Crystal record: Zr3PtCu2Zn3 (P-62m)

This crystal was modelled from Zr3PtNi2Zn3 (P-62m) by replacing Ni by Cu.

How was it computed?
Our DFT code relaxed the cell in PBEsol, with our DFT code's soft PAW datasets, plane waves to 420 eV, Gaussian smearing of 0.1 eV. That geometry also served for the hybrid HSE06 (our DFT code). A copy was also relaxed with the machine-learned potential PET-OMat-S and r2SCAN (our DFT code).

Computing times, on virtual CPUs of a shared AMD EPYC server
Method | k-points | One run
PBEsol (our DFT code) | 5×5×9 | 37 s on 1 CPU
r2SCAN (our DFT code) | 5×5×9 | 39 s on 1 CPU
TM (VASP) | 5×5×9 | not given
HSE06 (our DFT code) | 5×5×9 | 96 s on 6 CPUs
PET-OMat-S | n/a | under 1 s on 1 CPU
One run is the wall time to compute the 9-atom cell from scratch, at fixed geometry with those k-points, plus any analysis of its bands, orbitals and charges, which differs between methods.

PBEsol: This metal's shear constants change too much with the k-mesh or smearing to give. HSE06 tends to make a metal's bands too wide and its moments too large, so a GGA is often nearer to measurement. The density of states is a broadened average over interpolated bands, and can be 20% or more from the value at the Fermi level itself.

What does the calculation predict?
Property | Method and value
Formation energy (eV/atom) | PBEsol gives −0.419, PET-OMat-S gives −0.415, r2SCAN gives −0.451
Volume per atom (Å³) | PBEsol gives 16.12, PET-OMat-S gives 16.86, r2SCAN gives 16.60
Bulk modulus (GPa) | PBEsol gives 131, PET-OMat-S gives 127, r2SCAN gives 137
Density of states at E_F (states/eV per atom) | PBEsol gives 0.85, HSE06 gives 0.69, r2SCAN gives 0.85
Highest phonon at Γ (cm⁻¹) | PBEsol gives 222, PET-OMat-S gives 219, r2SCAN gives 214

It has no band gap in PBEsol. It has none in HSE06 either.

What is known of its stability?
At 0 K, PBEsol finds an imaginary vibration in a supercell of 144 atoms, which may only come from too few k-points.

Where are the atoms?
data_Zr3PtCu2Zn3
_symmetry_space_group_name_H-M 'P-62m'
_symmetry_Int_Tables_number 189
_cell_length_a 7.07
_cell_length_b 7.07
_cell_length_c 3.351
_cell_angle_alpha 90
_cell_angle_beta 90
_cell_angle_gamma 120
loop_
_atom_site_label
_atom_site_fract_x
_atom_site_fract_y
_atom_site_fract_z
Cu1 0.3333 0.6667 0.5
Zn1 0 0.7183 0.5
Zr1 0 0.3923 0
Pt1 0 0 0